Relaxed structures: NbWCN

Films of NbWCN with (11-20) faces were cut to different thicknesses. Each has the bulk's composition, and bare surfaces. The in-plane lattice was held at the bulk's, and all atoms relaxed.

NbWCN (P3m1), relaxed in r2SCAN:
{"group": "P3m1", "cell": {"a": 2.931, "c": 5.747}, "sites": [["C", "1a", 0, 0, 0.5136], ["N", "1a", 0, 0, 0.9875], ["Nb", "1b", "1/3", "2/3", 0.2512], ["W", "1b", "1/3", "2/3", 0.7477]]}

The (11-20) surface of NbWCN (P3m1), 4.4 Å film, relaxed in r2SCAN:
12
Lattice="5.7473 0 0 0 5.077 0 0 0 15.9158" pbc="T T F"
Nb 4.306 0.97 6.529
W 1.447 0.953 6.638
N 0.052 2.409 6.646
C 2.806 2.455 6.613
C 2.866 0.003 7.958
Nb 4.307 3.334 7.958
W 1.472 3.442 7.958
N 5.742 5.029 7.958
W 1.447 0.953 9.278
N 0.052 2.409 9.27
C 2.806 2.455 9.302
Nb 4.306 0.97 9.387

The (11-20) surface of NbWCN (P3m1), 4.4 Å film, relaxed in PBEsol:
12
Lattice="5.7144 0 0 0 5.0503 0 0 0 15.9158" pbc="T T F"
Nb 4.283 0.956 6.542
W 1.435 0.944 6.643
C 2.796 2.441 6.628
N 0.051 2.398 6.658
C 2.851 0.009 7.958
Nb 4.286 3.329 7.958
W 1.453 3.421 7.958
N 5.71 5.015 7.958
W 1.435 0.944 9.273
N 0.051 2.398 9.258
C 2.796 2.441 9.288
Nb 4.283 0.956 9.374

The (11-20) surface of NbWCN (P3m1), 5.8 Å film, relaxed in r2SCAN:
16
Lattice="5.7473 0 0 0 5.077 0 0 0 17.3737" pbc="T T F"
Nb 4.302 0.95 6.518
C 2.827 2.441 6.616
W 1.449 0.983 6.655
N 0.031 2.406 6.665
C 2.833 0.003 7.925
W 1.455 3.401 7.945
Nb 4.308 3.376 7.917
N 0.036 5.056 7.931
W 1.455 0.862 9.429
N 0.036 2.517 9.443
C 2.833 2.541 9.449
Nb 4.308 0.838 9.456
W 1.449 3.522 10.718
N 0.031 4.944 10.709
C 2.827 4.98 10.758
Nb 4.302 3.488 10.855

The (11-20) surface of NbWCN (P3m1), 5.8 Å film, relaxed in PBEsol:
16
Lattice="5.7144 0 0 0 5.0503 0 0 0 17.3737" pbc="T T F"
Nb 4.278 0.938 6.535
C 2.816 2.427 6.631
W 1.439 0.968 6.663
N 0.03 2.39 6.675
C 2.822 0.009 7.941
W 1.44 3.385 7.947
Nb 4.287 3.363 7.92
N 0.031 5.038 7.944
W 1.44 0.86 9.426
N 0.031 2.513 9.429
C 2.822 2.534 9.432
Nb 4.287 0.838 9.454
W 1.439 3.494 10.711
N 0.03 4.916 10.699
C 2.816 4.952 10.742
Nb 4.278 3.463 10.839

The (11-20) surface of NbWCN (P3m1), 7.3 Å film, relaxed in r2SCAN:
20
Lattice="5.7473 0 0 0 5.077 0 0 0 18.8316" pbc="T T F"
Nb 4.304 0.952 6.512
W 1.442 0.962 6.637
C 2.818 2.429 6.614
N 0.038 2.395 6.666
Nb 4.305 3.378 7.91
C 2.828 5.076 7.925
W 1.461 3.41 7.953
N 0.043 5.06 7.951
W 1.445 0.85 9.416
Nb 4.314 0.854 9.416
N 0.058 2.558 9.416
C 2.811 2.569 9.416
W 1.461 3.41 10.879
Nb 4.305 3.378 10.921
N 0.043 5.06 10.88
C 2.828 5.076 10.906
W 1.442 0.962 12.195
N 0.038 2.395 12.165
C 2.818 2.429 12.217
Nb 4.304 0.952 12.319

The (11-20) surface of NbWCN (P3m1), 7.3 Å film, relaxed in PBEsol:
20
Lattice="5.7144 0 0 0 5.0503 0 0 0 18.8316" pbc="T T F"
Nb 4.28 0.939 6.531
W 1.432 0.948 6.648
C 2.806 2.415 6.635
N 0.036 2.38 6.681
C 2.817 0.004 7.943
Nb 4.285 3.362 7.917
W 1.447 3.391 7.958
N 0.038 5.039 7.963
W 1.433 0.849 9.416
Nb 4.291 0.856 9.416
N 0.051 2.551 9.416
C 2.802 2.558 9.416
C 2.817 0.004 10.888
W 1.447 3.391 10.873
Nb 4.285 3.362 10.915
N 0.038 5.039 10.869
W 1.432 0.948 12.183
N 0.036 2.38 12.151
C 2.806 2.415 12.197
Nb 4.28 0.939 12.3

The (11-20) surface of NbWCN (P3m1), 8.7 Å film, relaxed in r2SCAN:
24
Lattice="5.7473 0 0 0 5.077 0 0 0 20.2894" pbc="T T F"
Nb 4.302 0.954 6.504
W 1.442 0.952 6.634
C 2.816 2.428 6.599
N 0.036 2.389 6.661
W 1.459 3.407 7.942
Nb 4.303 3.376 7.898
C 2.822 5.076 7.932
N 0.05 5.058 7.963
W 1.452 0.858 9.428
Nb 4.309 0.853 9.405
N 0.058 2.553 9.419
C 2.813 2.56 9.407
N 0.058 0.014 10.87
C 2.813 0.021 10.882
W 1.452 3.396 10.862
Nb 4.309 3.391 10.884
W 1.459 0.868 12.348
N 0.05 2.519 12.327
Nb 4.303 0.837 12.391
C 2.822 2.537 12.358
N 0.036 4.928 13.629
W 1.442 3.49 13.656
C 2.816 4.966 13.69
Nb 4.302 3.493 13.786

The (11-20) surface of NbWCN (P3m1), 8.7 Å film, relaxed in PBEsol:
24
Lattice="5.7144 0 0 0 5.0503 0 0 0 20.2894" pbc="T T F"
Nb 4.278 0.939 6.528
W 1.432 0.937 6.65
C 2.805 2.411 6.626
N 0.035 2.372 6.681
Nb 4.283 3.361 7.908
C 2.811 0.004 7.955
W 1.445 3.389 7.951
N 0.045 5.037 7.978
W 1.44 0.856 9.432
Nb 4.286 0.853 9.412
N 0.051 2.544 9.42
C 2.803 2.549 9.409
N 0.051 0.019 10.869
C 2.803 0.024 10.88
W 1.44 3.381 10.858
Nb 4.286 3.378 10.878
W 1.445 0.864 12.338
N 0.045 2.512 12.311
C 2.811 2.529 12.335
Nb 4.283 0.835 12.382
W 1.432 3.462 13.64
N 0.035 4.897 13.608
C 2.805 4.937 13.663
Nb 4.278 3.464 13.761
